Relaxed structures: CrNiAs

Shear strain was applied to CrNiAs between [11-20] and [1-100]. The strain is the decrease of the right angle between them, in hundredths of a radian. Only the atoms relaxed in the strained cells.

CrNiAs (P-62m), spin-polarized, relaxed in PBEsol (VASP):
{"group": "P-62m", "cell": {"a": 6.09, "c": 3.587}, "sites": [["As", "1b", 0, 0, 0.5], ["As", "2c", "1/3", "2/3", 0], ["Cr", "3g", 0, 0.5926, 0.5], ["Ni", "3f", 0, 0.2531, 0]]}

CrNiAs (P-62m), +2.25% shear strain between [11-20] and [1-100], spin-polarized, relaxed in PBEsol (VASP):
{"group": "Pm", "cell": {"a": 6.031, "b": 3.587, "c": 6.091, "beta": 119.03}, "sites": [["As", "1a", 0.333, 0, 0.6659], ["As", "1a", 0.6661, 0, 0.3337], ["As", "1b", 0.0004, 0.5, 0.0001], ["Cr", "1b", 0.0005, 0.5, 0.5926], ["Cr", "1b", 0.4055, 0.5, 0.4056], ["Cr", "1b", 0.5912, 0.5, 0.0007], ["Ni", "1a", 0.0017, 0, 0.2539], ["Ni", "1a", 0.254, 0, 0.0007], ["Ni", "1a", 0.7478, 0, 0.7468]]}

CrNiAs (P-62m), +4.5% shear strain between [11-20] and [1-100], spin-polarized, relaxed in PBEsol (VASP):
{"group": "Pm", "cell": {"a": 5.972, "b": 3.587, "c": 6.092, "beta": 118.05}, "sites": [["As", "1a", 0.3326, 0, 0.6652], ["As", "1a", 0.6653, 0, 0.334], ["As", "1b", 0.0009, 0.5, 0.0001], ["Cr", "1b", 0.0009, 0.5, 0.5921], ["Cr", "1b", 0.4035, 0.5, 0.4041], ["Cr", "1b", 0.59, 0.5, 0.0018], ["Ni", "1a", 0.0033, 0, 0.2546], ["Ni", "1a", 0.2548, 0, 0.0012], ["Ni", "1a", 0.7488, 0, 0.7467]]}

CrNiAs (P-62m), +6.75% shear strain between [11-20] and [1-100], spin-polarized, relaxed in PBEsol (VASP):
{"group": "Pm", "cell": {"a": 5.913, "b": 3.587, "c": 6.094, "beta": 117.07}, "sites": [["As", "1a", 0.3321, 0, 0.6643], ["As", "1a", 0.6645, 0, 0.3345], ["As", "1b", 0.0018, 0.5, 0.0003], ["Cr", "1b", 0.0008, 0.5, 0.5914], ["Cr", "1b", 0.4014, 0.5, 0.4029], ["Cr", "1b", 0.5892, 0.5, 0.0031], ["Ni", "1a", 0.0047, 0, 0.2552], ["Ni", "1a", 0.2558, 0, 0.0015], ["Ni", "1a", 0.7499, 0, 0.7469]]}
